Relaxed structures: LaPdAuAg

In LaPdAuAg, every Pd atom was replaced by Li, Cu or Zn. Each began in the structure of LaPdAuAg, and the atoms and the lattice relaxed within its symmetry.

LaPdAuAg (R3m), relaxed in LDA (GPAW):
{"group": "R3m", "cell": {"a": 4.56, "c": 13.961}, "sites": [["Ag", "3a", 0, 0, 0.4883], ["Au", "3a", 0, 0, 0.2177], ["La", "3a", 0, 0, 0.0003], ["Pd", "3a", 0, 0, 0.788]]}

LaPdAuAg (R3m), relaxed in r2SCAN+SOC (our DFT code):
{"group": "R3m", "cell": {"a": 4.641, "c": 14.316}, "sites": [["Ag", "3a", 0, 0, 0.5108], ["Au", "3a", 0, 0, 0.7828], ["La", "3a", 0, 0, 0.0004], ["Pd", "3a", 0, 0, 0.2117]]}

LaPdAuAg (R3m), relaxed in mBEEF (VASP):
{"group": "R3m", "cell": {"a": 4.643, "c": 14.256}, "sites": [["Ag", "3a", 0, 0, 0.4889], ["Au", "3a", 0, 0, 0.2153], ["La", "3a", 0, 0, 0.999], ["Pd", "3a", 0, 0, 0.7912]]}

LaPdAuAg (R3m), relaxed in HSE06 (our DFT code):
{"group": "R3m", "cell": {"a": 4.692, "c": 14.172}, "sites": [["Ag", "3a", 0, 0, 0.5106], ["Au", "3a", 0, 0, 0.782], ["La", "3a", 0, 0, 0.0004], ["Pd", "3a", 0, 0, 0.2127]]}

LaPdAuAg (R3m), relaxed in HSE03 (our DFT code):
{"group": "R3m", "cell": {"a": 4.694, "c": 14.181}, "sites": [["Ag", "3a", 0, 0, 0.4895], ["Au", "3a", 0, 0, 0.218], ["La", "3a", 0, 0, 0.9996], ["Pd", "3a", 0, 0, 0.7872]]}

LaLiAuAg (R3m), relaxed in PBEsol (our DFT code):
{"group": "R3m", "cell": {"a": 4.555, "c": 14.411}, "sites": [["Ag", "3a", 0, 0, 0.522], ["Au", "3a", 0, 0, 0.7835], ["La", "3a", 0, 0, 0.9986], ["Li", "3a", 0, 0, 0.2017]]}

LaLiAuAg (R3m), relaxed in r2SCAN+SOC (our DFT code):
{"group": "R3m", "cell": {"a": 4.553, "c": 14.97}, "sites": [["Ag", "3a", 0, 0, 0.4747], ["Au", "3a", 0, 0, 0.2141], ["La", "3a", 0, 0, 0.0017], ["Li", "3a", 0, 0, 0.8038]]}

LaLiAuAg (R3m), relaxed in HSE06 (our DFT code):
{"group": "R3m", "cell": {"a": 4.635, "c": 14.697}, "sites": [["Ag", "3a", 0, 0, 0.4787], ["Au", "3a", 0, 0, 0.2151], ["La", "3a", 0, 0, 0.0013], ["Li", "3a", 0, 0, 0.7991]]}

LaLiAuAg (R3m), relaxed in HSE03 (our DFT code):
{"group": "R3m", "cell": {"a": 4.633, "c": 14.73}, "sites": [["Ag", "3a", 0, 0, 0.4786], ["Au", "3a", 0, 0, 0.2151], ["La", "3a", 0, 0, 0.0013], ["Li", "3a", 0, 0, 0.7993]]}

LaCuAuAg (R3m), relaxed in PBEsol (our DFT code):
{"group": "R3m", "cell": {"a": 4.524, "c": 14.179}, "sites": [["Ag", "3a", 0, 0, 0.479], ["Au", "3a", 0, 0, 0.218], ["Cu", "3a", 0, 0, 0.7947], ["La", "3a", 0, 0, 0.0025]]}

LaCuAuAg (R3m), relaxed in r2SCAN+SOC (our DFT code):
{"group": "R3m", "cell": {"a": 4.549, "c": 14.508}, "sites": [["Ag", "3a", 0, 0, 0.4797], ["Au", "3a", 0, 0, 0.2167], ["Cu", "3a", 0, 0, 0.7958], ["La", "3a", 0, 0, 0.0021]]}

LaCuAuAg (R3m), relaxed in HSE06 (our DFT code):
{"group": "R3m", "cell": {"a": 4.638, "c": 14.215}, "sites": [["Ag", "3a", 0, 0, 0.5179], ["Au", "3a", 0, 0, 0.7816], ["Cu", "3a", 0, 0, 0.2077], ["La", "3a", 0, 0, 0.9985]]}

LaCuAuAg (R3m), relaxed in HSE03 (our DFT code):
{"group": "R3m", "cell": {"a": 4.637, "c": 14.24}, "sites": [["Ag", "3a", 0, 0, 0.482], ["Au", "3a", 0, 0, 0.2185], ["Cu", "3a", 0, 0, 0.7923], ["La", "3a", 0, 0, 0.0016]]}

LaZnAuAg (R3m), relaxed in PBEsol (our DFT code) (doubtful: two programs disagree under PBEsol):
{"group": "R3m", "cell": {"a": 4.596, "c": 14.115}, "sites": [["Ag", "3a", 0, 0, 0.4806], ["Au", "3a", 0, 0, 0.2212], ["La", "3a", 0, 0, 0.0029], ["Zn", "3a", 0, 0, 0.7895]]}

LaZnAuAg (R3m), relaxed in LDA (GPAW):
{"group": "R3m", "cell": {"a": 4.532, "c": 14.114}, "sites": [["Ag", "3a", 0, 0, 0.5218], ["Au", "3a", 0, 0, 0.7789], ["La", "3a", 0, 0, 0.9966], ["Zn", "3a", 0, 0, 0.2084]]}

LaZnAuAg (R3m), relaxed in r2SCAN+SOC (our DFT code):
{"group": "R3m", "cell": {"a": 4.613, "c": 14.529}, "sites": [["Ag", "3a", 0, 0, 0.5192], ["Au", "3a", 0, 0, 0.7813], ["La", "3a", 0, 0, 0.9972], ["Zn", "3a", 0, 0, 0.2081]]}

LaZnAuAg (R3m), relaxed in mBEEF (VASP):
{"group": "R3m", "cell": {"a": 4.597, "c": 14.603}, "sites": [["Ag", "3a", 0, 0, 0.5204], ["Au", "3a", 0, 0, 0.7821], ["La", "3a", 0, 0, 0.997], ["Zn", "3a", 0, 0, 0.2062]]}

LaZnAuAg (R3m), relaxed in HSE06 (our DFT code):
{"group": "R3m", "cell": {"a": 4.687, "c": 14.278}, "sites": [["Ag", "3a", 0, 0, 0.5187], ["Au", "3a", 0, 0, 0.7783], ["La", "3a", 0, 0, 0.9973], ["Zn", "3a", 0, 0, 0.2114]]}

LaZnAuAg (R3m), relaxed in HSE03 (our DFT code):
{"group": "R3m", "cell": {"a": 4.69, "c": 14.287}, "sites": [["Ag", "3a", 0, 0, 0.5181], ["Au", "3a", 0, 0, 0.7784], ["La", "3a", 0, 0, 0.9974], ["Zn", "3a", 0, 0, 0.2118]]}

LaLiAuAg (R3m), held on the lattice of LaPdAuAg, relaxed in r2SCAN (our DFT code):
{"group": "R3m", "cell": {"a": 4.651, "c": 14.286}, "sites": [["Ag", "3a", 0, 0, 0.5194], ["Au", "3a", 0, 0, 0.7833], ["La", "3a", 0, 0, 0.9992], ["Li", "3a", 0, 0, 0.2038]]}

LaLiAuAg (R3m), held on the lattice of LaPdAuAg, relaxed in PBEsol (our DFT code):
{"group": "R3m", "cell": {"a": 4.609, "c": 14.022}, "sites": [["Ag", "3a", 0, 0, 0.5174], ["Au", "3a", 0, 0, 0.7817], ["La", "3a", 0, 0, 0.9998], ["Li", "3a", 0, 0, 0.2069]]}

LaLiAuAg (R3m), held on the lattice of LaPdAuAg, relaxed in r2SCAN+SOC (our DFT code):
{"group": "R3m", "cell": {"a": 4.641, "c": 14.315}, "sites": [["Ag", "3a", 0, 0, 0.5186], ["Au", "3a", 0, 0, 0.7839], ["La", "3a", 0, 0, 0.9999], ["Li", "3a", 0, 0, 0.2033]]}

LaLiAuAg (R3m), held on the lattice of LaPdAuAg, relaxed in HSE06 (our DFT code):
{"group": "R3m", "cell": {"a": 4.692, "c": 14.172}, "sites": [["Ag", "3a", 0, 0, 0.5167], ["Au", "3a", 0, 0, 0.7823], ["La", "3a", 0, 0, 0.9999], ["Li", "3a", 0, 0, 0.2068]]}

LaLiAuAg (R3m), held on the lattice of LaPdAuAg, relaxed in HSE03 (our DFT code):
{"group": "R3m", "cell": {"a": 4.693, "c": 14.181}, "sites": [["Ag", "3a", 0, 0, 0.5166], ["Au", "3a", 0, 0, 0.7822], ["La", "3a", 0, 0, 0], ["Li", "3a", 0, 0, 0.2069]]}
